Relaxed structures: MgRuCo2C

Biaxial strain was applied to MgRuCo2C in the (001) plane. Positive strain is tensile. The atoms and the rest of the lattice relaxed, so that the only stress is the imposed one.

MgRuCo2C (P4/mmm), spin-polarized, relaxed in LDA (our DFT code) (doubtful):
{"group": "P4/mmm", "cell": {"a": 3.714, "c": 3.958}, "sites": [["C", "1d", 0.5, 0.5, 0.5], ["Co", "2e", 0, 0.5, 0.5], ["Mg", "1a", 0, 0, 0], ["Ru", "1c", 0.5, 0.5, 0]]}

MgRuCo2C (P4/mmm), spin-polarized, relaxed in r2SCAN (our DFT code):
{"group": "P4/mmm", "cell": {"a": 3.808, "c": 3.994}, "sites": [["C", "1d", 0.5, 0.5, 0.5], ["Co", "2e", 0, 0.5, 0.5], ["Mg", "1a", 0, 0, 0], ["Ru", "1c", 0.5, 0.5, 0]]}

MgRuCo2C (P4/mmm), -3% biaxial strain in the (001) plane, spin-polarized, relaxed in PBEsol (VASP):
{"group": "P4/mmm", "cell": {"a": 3.662, "c": 4.023}, "sites": [["C", "1d", 0.5, 0.5, 0.5], ["Co", "2e", 0, 0.5, 0.5], ["Mg", "1a", 0, 0, 0], ["Ru", "1c", 0.5, 0.5, 0]]}

MgRuCo2C (P4/mmm), -3% biaxial strain in the (001) plane, spin-polarized, relaxed in LDA (our DFT code):
{"group": "P4/mmm", "cell": {"a": 3.602, "c": 4.008}, "sites": [["C", "1d", 0.5, 0.5, 0.5], ["Co", "2e", 0, 0.5, 0.5], ["Mg", "1a", 0, 0, 0], ["Ru", "1c", 0.5, 0.5, 0]]}

MgRuCo2C (P4/mmm), -3% biaxial strain in the (001) plane, spin-polarized, relaxed in r2SCAN (our DFT code) (doubtful):
{"group": "P4/mmm", "cell": {"a": 3.693, "c": 4.046}, "sites": [["C", "1d", 0.5, 0.5, 0.5], ["Co", "2e", 0, 0.5, 0.5], ["Mg", "1a", 0, 0, 0], ["Ru", "1c", 0.5, 0.5, 0]]}

MgRuCo2C (P4/mmm), -1.5% biaxial strain in the (001) plane, spin-polarized, relaxed in PBEsol (VASP):
{"group": "P4/mmm", "cell": {"a": 3.718, "c": 3.997}, "sites": [["C", "1d", 0.5, 0.5, 0.5], ["Co", "2e", 0, 0.5, 0.5], ["Mg", "1a", 0, 0, 0], ["Ru", "1c", 0.5, 0.5, 0]]}

MgRuCo2C (P4/mmm), -1.5% biaxial strain in the (001) plane, spin-polarized, relaxed in LDA (our DFT code):
{"group": "P4/mmm", "cell": {"a": 3.658, "c": 3.982}, "sites": [["C", "1d", 0.5, 0.5, 0.5], ["Co", "2e", 0, 0.5, 0.5], ["Mg", "1a", 0, 0, 0], ["Ru", "1c", 0.5, 0.5, 0]]}

MgRuCo2C (P4/mmm), -1.5% biaxial strain in the (001) plane, spin-polarized, relaxed in r2SCAN (our DFT code) (doubtful):
{"group": "P4/mmm", "cell": {"a": 3.75, "c": 4.019}, "sites": [["C", "1d", 0.5, 0.5, 0.5], ["Co", "2e", 0, 0.5, 0.5], ["Mg", "1a", 0, 0, 0], ["Ru", "1c", 0.5, 0.5, 0]]}

MgRuCo2C (P4/mmm), +1.5% biaxial strain in the (001) plane, spin-polarized, relaxed in PBEsol (VASP):
{"group": "P4/mmm", "cell": {"a": 3.832, "c": 3.949}, "sites": [["C", "1d", 0.5, 0.5, 0.5], ["Co", "2e", 0, 0.5, 0.5], ["Mg", "1a", 0, 0, 0], ["Ru", "1c", 0.5, 0.5, 0]]}

MgRuCo2C (P4/mmm), +1.5% biaxial strain in the (001) plane, spin-polarized, relaxed in LDA (our DFT code) (doubtful):
{"group": "P4/mmm", "cell": {"a": 3.77, "c": 3.935}, "sites": [["C", "1d", 0.5, 0.5, 0.5], ["Co", "2e", 0, 0.5, 0.5], ["Mg", "1a", 0, 0, 0], ["Ru", "1c", 0.5, 0.5, 0]]}

MgRuCo2C (P4/mmm), +1.5% biaxial strain in the (001) plane, spin-polarized, relaxed in r2SCAN (our DFT code) (doubtful):
{"group": "P4/mmm", "cell": {"a": 3.865, "c": 3.995}, "sites": [["C", "1d", 0.5, 0.5, 0.5], ["Co", "2e", 0, 0.5, 0.5], ["Mg", "1a", 0, 0, 0], ["Ru", "1c", 0.5, 0.5, 0]]}

MgRuCo2C (P4/mmm), +3% biaxial strain in the (001) plane, spin-polarized, relaxed in PBEsol (VASP):
{"group": "P4/mmm", "cell": {"a": 3.888, "c": 3.927}, "sites": [["C", "1d", 0.5, 0.5, 0.5], ["Co", "2e", 0, 0.5, 0.5], ["Mg", "1a", 0, 0, 0], ["Ru", "1c", 0.5, 0.5, 0]]}

MgRuCo2C (P4/mmm), +3% biaxial strain in the (001) plane, spin-polarized, relaxed in LDA (our DFT code):
{"group": "P4/mmm", "cell": {"a": 3.825, "c": 3.911}, "sites": [["C", "1d", 0.5, 0.5, 0.5], ["Co", "2e", 0, 0.5, 0.5], ["Mg", "1a", 0, 0, 0], ["Ru", "1c", 0.5, 0.5, 0]]}

MgRuCo2C (P4/mmm), +3% biaxial strain in the (001) plane, other dimensions held, spin-polarized, relaxed in PBEsol (VASP):
{"group": "P4/mmm", "cell": {"a": 3.888, "c": 3.973}, "sites": [["C", "1d", 0.5, 0.5, 0.5], ["Co", "2e", 0, 0.5, 0.5], ["Mg", "1a", 0, 0, 0], ["Ru", "1c", 0.5, 0.5, 0]]}

MgRuCo2C (P4/mmm), +3% biaxial strain in the (001) plane, other dimensions held, spin-polarized, relaxed in LDA (our DFT code):
{"group": "P4/mmm", "cell": {"a": 3.825, "c": 3.958}, "sites": [["C", "1d", 0.5, 0.5, 0.5], ["Co", "2e", 0, 0.5, 0.5], ["Mg", "1a", 0, 0, 0], ["Ru", "1c", 0.5, 0.5, 0]]}

MgRuCo2C (P4/mmm), +3% biaxial strain in the (001) plane, other dimensions held, spin-polarized, relaxed in r2SCAN (our DFT code) (doubtful):
{"group": "P4/mmm", "cell": {"a": 3.922, "c": 3.994}, "sites": [["C", "1d", 0.5, 0.5, 0.5], ["Co", "2e", 0, 0.5, 0.5], ["Mg", "1a", 0, 0, 0], ["Ru", "1c", 0.5, 0.5, 0]]}
